Relaxed structures: BaTe

In BaTe, a fraction x of the Te atoms was replaced by Se. Every composition used one cell of 8 atoms with 4 of these sites, and the atoms and the lattice relaxed.

BaTe (Fm-3m), relaxed in PBE+D4 (VASP):
{"group": "Fm-3m", "cell": {"a": 6.97}, "sites": [["Ba", "4a", 0, 0, 0], ["Te", "4b", 0, 0, 0.5]]}

Ba4Te3Se (Pm-3m), relaxed in PBE+D4 (VASP):
{"group": "Pm-3m", "cell": {"a": 6.893}, "sites": [["Ba", "1a", 0, 0, 0], ["Ba", "3c", 0, 0.5, 0.5], ["Se", "1b", 0.5, 0.5, 0.5], ["Te", "3d", 0, 0, 0.5]]}

Ba2TeSe (P4/mmm), relaxed in PBE+D4 (VASP):
{"group": "P4/mmm", "cell": {"a": 4.808, "c": 6.803}, "sites": [["Ba", "1a", 0, 0, 0], ["Ba", "1d", 0.5, 0.5, 0.5], ["Se", "1c", 0.5, 0.5, 0], ["Te", "1b", 0, 0, 0.5]]}

Ba4TeSe3 (Pm-3m), relaxed in PBE+D4 (VASP):
{"group": "Pm-3m", "cell": {"a": 6.701}, "sites": [["Ba", "1b", 0.5, 0.5, 0.5], ["Ba", "3d", 0, 0, 0.5], ["Se", "3c", 0, 0.5, 0.5], ["Te", "1a", 0, 0, 0]]}

BaSe (Fm-3m), relaxed in PBE+D4 (VASP):
{"group": "Fm-3m", "cell": {"a": 6.591}, "sites": [["Ba", "4a", 0, 0, 0], ["Se", "4b", 0, 0, 0.5]]}
